Relaxed structures: Li5Sb

Biaxial strain was applied to Li5Sb in the (0001) plane. Positive strain is tensile. The atoms and the rest of the lattice relaxed, so that the only stress is the imposed one.

Li5Sb (R32), -0.8% biaxial strain in the (0001) plane, relaxed in PBE (GPAW):
{"group": "R32", "cell": {"a": 5.075, "c": 14.634}, "sites": [["Li", "6c", 0, 0, 0.3463], ["Li", "9e", 0, 0.6497, 0.5], ["Sb", "3a", 0, 0, 0]]}

Li5Sb (R32), +0.8% biaxial strain in the (0001) plane, relaxed in PBE (GPAW):
{"group": "R32", "cell": {"a": 5.157, "c": 14.567}, "sites": [["Li", "6c", 0, 0, 0.347], ["Li", "9e", 0, 0.6478, 0.5], ["Sb", "3a", 0, 0, 0]]}

Li5Sb (R32), +1.6% biaxial strain in the (0001) plane, relaxed in PBE (GPAW):
{"group": "R32", "cell": {"a": 5.198, "c": 14.528}, "sites": [["Li", "6c", 0, 0, 0.3474], ["Li", "9e", 0, 0.6467, 0.5], ["Sb", "3a", 0, 0, 0]]}

Li5Sb (R32), +1.6% biaxial strain in the (0001) plane, other dimensions held, relaxed in PBE (GPAW):
{"group": "R32", "cell": {"a": 5.198, "c": 14.602}, "sites": [["Li", "6c", 0, 0, 0.3473], ["Li", "9e", 0, 0.6471, 0.5], ["Sb", "3a", 0, 0, 0]]}
